Relaxed structures: Sc3CoGa3Ge2

A uniaxial stress strained Sc3CoGa3Ge2 along [1-100]. Positive strain is tensile. Indices refer to the conventional cell of the ordered crystal (P-62m). The atoms and the rest of the lattice relaxed, so that the only stress is the imposed one.

Sc3CoGa3Ge2 (P-62m), relaxed in HSE06:
{"group": "P-62m", "cell": {"a": 6.633, "c": 3.937}, "sites": [["Co", "1a", 0, 0, 0], ["Ga", "3g", 0, 0.2346, 0.5], ["Ge", "2d", "1/3", "2/3", 0.5], ["Sc", "3f", 0, 0.6028, 0]]}

Sc3CoGa3Ge2 (P-62m), -1.5% uniaxial strain along [1-100], relaxed in r2SCAN:
{"group": "Amm2", "cell": {"a": 3.952, "b": 11.311, "c": 6.652}, "sites": [["Co", "2a", 0, 0, 0.0009], ["Ga", "2b", 0.5, 0, 0.7675], ["Ga", "4e", 0.5, 0.1174, 0.117], ["Ge", "4e", 0.5, 0.1661, 0.5002], ["Sc", "2a", 0, 0, 0.3975], ["Sc", "4d", 0, 0.1996, 0.7999]]}

Sc3CoGa3Ge2 (P-62m), -1.5% uniaxial strain along [1-100], relaxed in PBEsol:
{"group": "Amm2", "cell": {"a": 3.92, "b": 11.24, "c": 6.609}, "sites": [["Co", "2a", 0, 0, 0.0009], ["Ga", "2b", 0.5, 0, 0.7668], ["Ga", "4e", 0.5, 0.1177, 0.1175], ["Ge", "4e", 0.5, 0.1661, 0.5], ["Sc", "2a", 0, 0, 0.3993], ["Sc", "4d", 0, 0.2004, 0.7989]]}

Sc3CoGa3Ge2 (P-62m), -1.5% uniaxial strain along [1-100], relaxed in r2SCAN+rVV10:
{"group": "Amm2", "cell": {"a": 3.941, "b": 11.272, "c": 6.629}, "sites": [["Co", "2a", 0, 0, 0.0009], ["Ga", "2b", 0.5, 0, 0.7673], ["Ga", "4e", 0.5, 0.1175, 0.1171], ["Ge", "4e", 0.5, 0.1661, 0.5002], ["Sc", "2a", 0, 0, 0.398], ["Sc", "4d", 0, 0.1999, 0.7996]]}

Sc3CoGa3Ge2 (P-62m), -1.5% uniaxial strain along [1-100], relaxed in HSE06:
{"group": "Amm2", "cell": {"a": 3.952, "b": 11.316, "c": 6.655}, "sites": [["Co", "2a", 0, 0, 0.0008], ["Ga", "2b", 0.5, 0, 0.7666], ["Ga", "4e", 0.5, 0.1177, 0.1175], ["Ge", "4e", 0.5, 0.1662, 0.5001], ["Sc", "2a", 0, 0, 0.397], ["Sc", "4d", 0, 0.1993, 0.8002]]}

Sc3CoGa3Ge2 (P-62m), -1.5% uniaxial strain along [1-100], relaxed in HSE12s:
{"group": "Amm2", "cell": {"a": 3.951, "b": 11.317, "c": 6.657}, "sites": [["Co", "2a", 0, 0, 0.0007], ["Ga", "2b", 0.5, 0, 0.7663], ["Ga", "4e", 0.5, 0.1178, 0.1177], ["Ge", "4e", 0.5, 0.1662, 0.5001], ["Sc", "2a", 0, 0, 0.3959], ["Sc", "4d", 0, 0.1987, 0.8007]]}

Sc3CoGa3Ge2 (P-62m), -0.75% uniaxial strain along [1-100], relaxed in r2SCAN:
{"group": "Amm2", "cell": {"a": 3.945, "b": 11.397, "c": 6.641}, "sites": [["Co", "2a", 0, 0, 0.0004], ["Ga", "2b", 0.5, 0, 0.7669], ["Ga", "4e", 0.5, 0.1172, 0.1169], ["Ge", "4e", 0.5, 0.1664, 0.5001], ["Sc", "2a", 0, 0, 0.3976], ["Sc", "4d", 0, 0.1992, 0.8005]]}

Sc3CoGa3Ge2 (P-62m), -0.75% uniaxial strain along [1-100], relaxed in PBEsol:
{"group": "Amm2", "cell": {"a": 3.912, "b": 11.325, "c": 6.599}, "sites": [["Co", "2a", 0, 0, 0.0004], ["Ga", "2b", 0.5, 0, 0.7661], ["Ga", "4e", 0.5, 0.1175, 0.1174], ["Ge", "4e", 0.5, 0.1664, 0.5], ["Sc", "2a", 0, 0, 0.3994], ["Sc", "4d", 0, 0.2001, 0.7996]]}

Sc3CoGa3Ge2 (P-62m), -0.75% uniaxial strain along [1-100], relaxed in r2SCAN+rVV10:
{"group": "Amm2", "cell": {"a": 3.934, "b": 11.358, "c": 6.618}, "sites": [["Co", "2a", 0, 0, 0.0004], ["Ga", "2b", 0.5, 0, 0.7667], ["Ga", "4e", 0.5, 0.1172, 0.117], ["Ge", "4e", 0.5, 0.1664, 0.5001], ["Sc", "2a", 0, 0, 0.3982], ["Sc", "4d", 0, 0.1995, 0.8002]]}

Sc3CoGa3Ge2 (P-62m), -0.75% uniaxial strain along [1-100], relaxed in HSE06:
{"group": "Amm2", "cell": {"a": 3.944, "b": 11.403, "c": 6.644}, "sites": [["Co", "2a", 0, 0, 0.0004], ["Ga", "2b", 0.5, 0, 0.766], ["Ga", "4e", 0.5, 0.1175, 0.1174], ["Ge", "4e", 0.5, 0.1664, 0.5], ["Sc", "2a", 0, 0, 0.3971], ["Sc", "4d", 0, 0.1989, 0.8008]]}

Sc3CoGa3Ge2 (P-62m), -0.75% uniaxial strain along [1-100], relaxed in HSE12s:
{"group": "Amm2", "cell": {"a": 3.944, "b": 11.403, "c": 6.645}, "sites": [["Co", "2a", 0, 0, 0.0004], ["Ga", "2b", 0.5, 0, 0.7658], ["Ga", "4e", 0.5, 0.1176, 0.1175], ["Ge", "4e", 0.5, 0.1664, 0.5], ["Sc", "2a", 0, 0, 0.3961], ["Sc", "4d", 0, 0.1984, 0.8013]]}

Sc3CoGa3Ge2 (P-62m), +0.75% uniaxial strain along [1-100], relaxed in r2SCAN:
{"group": "Amm2", "cell": {"a": 3.931, "b": 11.569, "c": 6.62}, "sites": [["Co", "2a", 0, 0, 0.0004], ["Ga", "2b", 0.5, 0, 0.2344], ["Ga", "4e", 0.5, 0.1166, 0.8831], ["Ge", "4e", 0.5, 0.1669, 0.5001], ["Sc", "2a", 0, 0, 0.6021], ["Sc", "4d", 0, 0.1985, 0.1983]]}

Sc3CoGa3Ge2 (P-62m), +0.75% uniaxial strain along [1-100], relaxed in PBEsol:
{"group": "Amm2", "cell": {"a": 3.896, "b": 11.497, "c": 6.578}, "sites": [["Co", "2a", 0, 0, 0.0004], ["Ga", "2b", 0.5, 0, 0.2353], ["Ga", "4e", 0.5, 0.117, 0.8828], ["Ge", "4e", 0.5, 0.1669, 0.5], ["Sc", "2a", 0, 0, 0.6003], ["Sc", "4d", 0, 0.1995, 0.1992]]}

Sc3CoGa3Ge2 (P-62m), +0.75% uniaxial strain along [1-100], relaxed in r2SCAN+rVV10:
{"group": "Amm2", "cell": {"a": 3.919, "b": 11.53, "c": 6.597}, "sites": [["Co", "2a", 0, 0, 0.0004], ["Ga", "2b", 0.5, 0, 0.2346], ["Ga", "4e", 0.5, 0.1167, 0.883], ["Ge", "4e", 0.5, 0.1669, 0.5001], ["Sc", "2a", 0, 0, 0.6015], ["Sc", "4d", 0, 0.1988, 0.1986]]}

Sc3CoGa3Ge2 (P-62m), +0.75% uniaxial strain along [1-100], relaxed in HSE06:
{"group": "Amm2", "cell": {"a": 3.93, "b": 11.575, "c": 6.623}, "sites": [["Co", "2a", 0, 0, 0.0004], ["Ga", "2b", 0.5, 0, 0.2351], ["Ga", "4e", 0.5, 0.117, 0.8828], ["Ge", "4e", 0.5, 0.1669, 0.5], ["Sc", "2a", 0, 0, 0.6027], ["Sc", "4d", 0, 0.1983, 0.198]]}

Sc3CoGa3Ge2 (P-62m), +0.75% uniaxial strain along [1-100], relaxed in HSE12s:
{"group": "Amm2", "cell": {"a": 3.931, "b": 11.576, "c": 6.622}, "sites": [["Co", "2a", 0, 0, 0.0004], ["Ga", "2b", 0.5, 0, 0.2353], ["Ga", "4e", 0.5, 0.1171, 0.8827], ["Ge", "4e", 0.5, 0.1669, 0.5], ["Sc", "2a", 0, 0, 0.6036], ["Sc", "4d", 0, 0.1978, 0.1976]]}

Sc3CoGa3Ge2 (P-62m), +1.5% uniaxial strain along [1-100], relaxed in r2SCAN:
{"group": "Amm2", "cell": {"a": 3.924, "b": 11.655, "c": 6.609}, "sites": [["Co", "2a", 0, 0, 0.0008], ["Ga", "2b", 0.5, 0, 0.235], ["Ga", "4e", 0.5, 0.1162, 0.8831], ["Ge", "4e", 0.5, 0.1671, 0.5002], ["Sc", "2a", 0, 0, 0.6019], ["Sc", "4d", 0, 0.1982, 0.1978]]}

Sc3CoGa3Ge2 (P-62m), +1.5% uniaxial strain along [1-100], relaxed in PBEsol:
{"group": "Amm2", "cell": {"a": 3.889, "b": 11.582, "c": 6.568}, "sites": [["Co", "2a", 0, 0, 0.0008], ["Ga", "2b", 0.5, 0, 0.236], ["Ga", "4e", 0.5, 0.1168, 0.8828], ["Ge", "4e", 0.5, 0.1672, 0.5001], ["Sc", "2a", 0, 0, 0.6002], ["Sc", "4d", 0, 0.1992, 0.1986]]}

Sc3CoGa3Ge2 (P-62m), +1.5% uniaxial strain along [1-100], relaxed in r2SCAN+rVV10:
{"group": "Amm2", "cell": {"a": 3.913, "b": 11.615, "c": 6.586}, "sites": [["Co", "2a", 0, 0, 0.0009], ["Ga", "2b", 0.5, 0, 0.2352], ["Ga", "4e", 0.5, 0.1163, 0.883], ["Ge", "4e", 0.5, 0.1671, 0.5002], ["Sc", "2a", 0, 0, 0.6014], ["Sc", "4d", 0, 0.1985, 0.1981]]}

Sc3CoGa3Ge2 (P-62m), +1.5% uniaxial strain along [1-100], relaxed in HSE06:
{"group": "Amm2", "cell": {"a": 3.924, "b": 11.661, "c": 6.612}, "sites": [["Co", "2a", 0, 0, 0.0008], ["Ga", "2b", 0.5, 0, 0.2357], ["Ga", "4e", 0.5, 0.1167, 0.8828], ["Ge", "4e", 0.5, 0.1671, 0.5001], ["Sc", "2a", 0, 0, 0.6027], ["Sc", "4d", 0, 0.1979, 0.1975]]}

Sc3CoGa3Ge2 (P-62m), +1.5% uniaxial strain along [1-100], relaxed in HSE12s:
{"group": "Amm2", "cell": {"a": 3.925, "b": 11.662, "c": 6.61}, "sites": [["Co", "2a", 0, 0, 0.0007], ["Ga", "2b", 0.5, 0, 0.2359], ["Ga", "4e", 0.5, 0.1169, 0.8828], ["Ge", "4e", 0.5, 0.1671, 0.5001], ["Sc", "2a", 0, 0, 0.6035], ["Sc", "4d", 0, 0.1975, 0.197]]}

Sc3CoGa3Ge2 (P-62m), +1.5% uniaxial strain along [1-100], other dimensions held, relaxed in r2SCAN:
{"group": "Amm2", "cell": {"a": 3.938, "b": 11.655, "c": 6.63}, "sites": [["Co", "2a", 0, 0, 0.0007], ["Ga", "2b", 0.5, 0, 0.2346], ["Ga", "4e", 0.5, 0.1162, 0.8832], ["Ge", "4e", 0.5, 0.1671, 0.5002], ["Sc", "2a", 0, 0, 0.6024], ["Sc", "4d", 0, 0.1981, 0.1978]]}

Sc3CoGa3Ge2 (P-62m), +1.5% uniaxial strain along [1-100], other dimensions held, relaxed in PBEsol:
{"group": "Amm2", "cell": {"a": 3.904, "b": 11.582, "c": 6.588}, "sites": [["Co", "2a", 0, 0, 0.0007], ["Ga", "2b", 0.5, 0, 0.2355], ["Ga", "4e", 0.5, 0.1167, 0.8829], ["Ge", "4e", 0.5, 0.1671, 0.5001], ["Sc", "2a", 0, 0, 0.6006], ["Sc", "4d", 0, 0.1991, 0.1986]]}

Sc3CoGa3Ge2 (P-62m), +1.5% uniaxial strain along [1-100], other dimensions held, relaxed in r2SCAN+rVV10:
{"group": "Amm2", "cell": {"a": 3.926, "b": 11.615, "c": 6.607}, "sites": [["Co", "2a", 0, 0, 0.0007], ["Ga", "2b", 0.5, 0, 0.2347], ["Ga", "4e", 0.5, 0.1163, 0.8831], ["Ge", "4e", 0.5, 0.1671, 0.5002], ["Sc", "2a", 0, 0, 0.6019], ["Sc", "4d", 0, 0.1984, 0.1981]]}

Sc3CoGa3Ge2 (P-62m), +1.5% uniaxial strain along [1-100], other dimensions held, relaxed in HSE06:
{"group": "Amm2", "cell": {"a": 3.937, "b": 11.661, "c": 6.633}, "sites": [["Co", "2a", 0, 0, 0.0006], ["Ga", "2b", 0.5, 0, 0.2353], ["Ga", "4e", 0.5, 0.1167, 0.8829], ["Ge", "4e", 0.5, 0.1671, 0.5001], ["Sc", "2a", 0, 0, 0.6031], ["Sc", "4d", 0, 0.1978, 0.1975]]}

Sc3CoGa3Ge2 (P-62m), +1.5% uniaxial strain along [1-100], other dimensions held, relaxed in HSE12s:
{"group": "Amm2", "cell": {"a": 3.937, "b": 11.662, "c": 6.633}, "sites": [["Co", "2a", 0, 0, 0.0006], ["Ga", "2b", 0.5, 0, 0.2355], ["Ga", "4e", 0.5, 0.1169, 0.8829], ["Ge", "4e", 0.5, 0.167, 0.5001], ["Sc", "2a", 0, 0, 0.604], ["Sc", "4d", 0, 0.1974, 0.197]]}
